Tetragonal Be2GePbP4 from first principles

This crystal was derived from Be2GeSiP4 (I-4) by replacing Si by Pb.

Structure relaxed by HSE06 in our DFT code. Also run on that structure: LAK (VASP). Relaxed separately: r2SCAN (our DFT code) and the machine-learned potential MACE-MPA-0.

Computing times, on virtual CPUs of a shared AMD EPYC server
Method | k-points | One run
HSE06 (our DFT code) | 10×10×10 | 1.7 min on 16 CPUs
HSE06 (VASP) | 3×3×3 | not given
r2SCAN (our DFT code) | 11×11×11 | 3.1 min on 1 CPU
LAK (VASP) | 11×11×11 | not given
MACE-MPA-0 | n/a | under 1 s on 1 CPU
One run is the wall time to compute the 8-atom cell from scratch, at fixed geometry with those k-points, plus any analysis of its bands, orbitals and charges, which differs between methods. Semilocal runs correct the energies, forces and stresses of HSE06 (VASP) for a coarse k-mesh, and a single run's time leaves them out.

Spin-orbit coupling is left out of the properties listed below, though the crystal holds Pb. The formation energy's elemental references include orthorhombic P.

Band gap (eV): HSE06 gives 0.75, r2SCAN gives 0.29, LAK gives 0.56
Formation energy (eV/atom): HSE06 gives −0.194, r2SCAN gives −0.203, MACE-MPA-0 gives −0.108
Volume per atom (Å³): HSE06 gives 18.96, r2SCAN gives 19.14, MACE-MPA-0 gives 19.41
Bulk modulus (GPa): MACE-MPA-0 gives 72
Shear modulus (GPa): MACE-MPA-0 gives 33
Debye temperature from elasticity (K): MACE-MPA-0 gives 334

In HSE06 the gap is indirect; the valence edge is mainly P p. GAM in the program VASP disagrees on the formation energy, giving 0.197 eV/atom. PBEsol in our DFT code disagrees on the shear modulus, giving 52 GPa.

At 0 K, PBEsol in our DFT code finds no imaginary vibration at the zone centre.

The crystal is tetragonal (I-4). Its primitive cell in POSCAR format:
Be2GePbP4
1.0
-2.6606 2.6606 5.3571
2.6606 -2.6606 5.3571
2.6606 2.6606 -5.3571
Be Pb P Ge
2 1 4 1
Direct
0 0 0
0.25 0.75 0.5
0.75 0.25 0.5
0.9118 0.3887 0.0653
0.6113 0.6767 0.5231
0.3233 0.8465 0.9347
0.1535 0.0882 0.4769
0.5 0.5 0